Relaxed structures: BaAl2SnO6

In BaAl2SnO6 at 7.5 GPa, every Ba atom was replaced by Ca, Sr or Pb. Each began in the structure of BaAl2SnO6, and the atoms and the lattice relaxed at 7.5 GPa within its symmetry.

CaAl2SnO6 (R32), at 7.5 GPa, relaxed in PBEsol (VASP):
{"group": "R32", "cell": {"a": 5.154, "c": 12.545}, "sites": [["Al", "6c", 0, 0, 0.2544], ["Ca", "3a", 0, 0, 0], ["O", "9d", 0, 0.4268, 0], ["O", "9e", 0, 0.6084, 0.5], ["Sn", "3b", 0, 0, 0.5]]}

SrAl2SnO6 (R32), at 7.5 GPa, relaxed in PBEsol (VASP):
{"group": "R32", "cell": {"a": 5.204, "c": 12.778}, "sites": [["Al", "6c", 0, 0, 0.2549], ["O", "9d", 0, 0.4492, 0], ["O", "9e", 0, 0.608, 0.5], ["Sn", "3b", 0, 0, 0.5], ["Sr", "3a", 0, 0, 0]]}

PbAl2SnO6 (R32), at 7.5 GPa, relaxed in PBEsol (VASP):
{"group": "R32", "cell": {"a": 5.234, "c": 12.894}, "sites": [["Al", "6c", 0, 0, 0.2545], ["O", "9d", 0, 0.4522, 0], ["O", "9e", 0, 0.6088, 0.5], ["Pb", "3a", 0, 0, 0], ["Sn", "3b", 0, 0, 0.5]]}
